Relaxed structures: Mg4GaSn

In Mg4GaSn, a fraction x of the Sn atoms was replaced by Pb. Every composition used one cell of 12 atoms with 2 of these sites, and the atoms and the lattice relaxed.

Mg4GaSn (P4/mmm), relaxed in PBEsol (VASP):
{"group": "P4/mmm", "cell": {"a": 4.635, "c": 6.664}, "sites": [["Ga", "1a", 0, 0, 0], ["Mg", "4i", 0, 0.5, 0.2361], ["Sn", "1d", 0.5, 0.5, 0.5]]}

Mg4GaSn (P4/mmm), relaxed in LDA (GPAW):
{"group": "P4/mmm", "cell": {"a": 4.582, "c": 6.576}, "sites": [["Ga", "1a", 0, 0, 0], ["Mg", "4i", 0, 0.5, 0.2366], ["Sn", "1d", 0.5, 0.5, 0.5]]}

Mg4GaSn (P4/mmm), relaxed in MS-PBEl (VASP):
{"group": "P4/mmm", "cell": {"a": 4.688, "c": 6.728}, "sites": [["Ga", "1a", 0, 0, 0], ["Mg", "4i", 0, 0.5, 0.2364], ["Sn", "1d", 0.5, 0.5, 0.5]]}

Mg4GaSn (P4/mmm), relaxed in r2SCAN+D3(BJ) (VASP):
{"group": "P4/mmm", "cell": {"a": 4.61, "c": 6.628}, "sites": [["Ga", "1a", 0, 0, 0], ["Mg", "4i", 0, 0.5, 0.2361], ["Sn", "1d", 0.5, 0.5, 0.5]]}

Mg8Ga2SnPb (I4/mmm), relaxed in PBEsol (VASP):
{"group": "I4/mmm", "cell": {"a": 6.574, "c": 13.387}, "sites": [["Ga", "4d", 0, 0.5, 0.25], ["Mg", "16m", 0.2484, 0.2484, 0.1329], ["Pb", "2b", 0, 0, 0.5], ["Sn", "2a", 0, 0, 0]]}

Mg8Ga2SnPb (I4/mmm), relaxed in LDA (GPAW):
{"group": "I4/mmm", "cell": {"a": 6.499, "c": 13.203}, "sites": [["Ga", "4d", 0, 0.5, 0.25], ["Mg", "16m", 0.2485, 0.2485, 0.1325], ["Pb", "2b", 0, 0, 0.5], ["Sn", "2a", 0, 0, 0]]}

Mg8Ga2SnPb (I4/mmm), relaxed in MS-PBEl (VASP):
{"group": "I4/mmm", "cell": {"a": 6.649, "c": 13.503}, "sites": [["Ga", "4d", 0, 0.5, 0.25], ["Mg", "16m", 0.2485, 0.2485, 0.1327], ["Pb", "2b", 0, 0, 0.5], ["Sn", "2a", 0, 0, 0]]}

Mg8Ga2SnPb (I4/mmm), relaxed in r2SCAN+D3(BJ) (VASP):
{"group": "I4/mmm", "cell": {"a": 6.534, "c": 13.307}, "sites": [["Ga", "4d", 0, 0.5, 0.25], ["Mg", "16m", 0.2487, 0.2487, 0.1327], ["Pb", "2b", 0, 0, 0.5], ["Sn", "2a", 0, 0, 0]]}

Mg4GaPb (P4/mmm), relaxed in r2SCAN (VASP):
{"group": "P4/mmm", "cell": {"a": 4.663, "c": 6.725}, "sites": [["Ga", "1a", 0, 0, 0], ["Mg", "4i", 0, 0.5, 0.2329], ["Pb", "1d", 0.5, 0.5, 0.5]]}

Mg4GaPb (P4/mmm), relaxed in PBEsol (VASP):
{"group": "P4/mmm", "cell": {"a": 4.66, "c": 6.73}, "sites": [["Ga", "1a", 0, 0, 0], ["Mg", "4i", 0, 0.5, 0.2322], ["Pb", "1d", 0.5, 0.5, 0.5]]}

Mg4GaPb (P4/mmm), relaxed in LDA (GPAW):
{"group": "P4/mmm", "cell": {"a": 4.607, "c": 6.633}, "sites": [["Ga", "1a", 0, 0, 0], ["Mg", "4i", 0, 0.5, 0.2332], ["Pb", "1d", 0.5, 0.5, 0.5]]}

Mg4GaPb (P4/mmm), relaxed in MS-PBEl (VASP):
{"group": "P4/mmm", "cell": {"a": 4.714, "c": 6.78}, "sites": [["Ga", "1a", 0, 0, 0], ["Mg", "4i", 0, 0.5, 0.2327], ["Pb", "1d", 0.5, 0.5, 0.5]]}

Mg4GaPb (P4/mmm), relaxed in r2SCAN+D3(BJ) (VASP):
{"group": "P4/mmm", "cell": {"a": 4.629, "c": 6.683}, "sites": [["Ga", "1a", 0, 0, 0], ["Mg", "4i", 0, 0.5, 0.2329], ["Pb", "1d", 0.5, 0.5, 0.5]]}
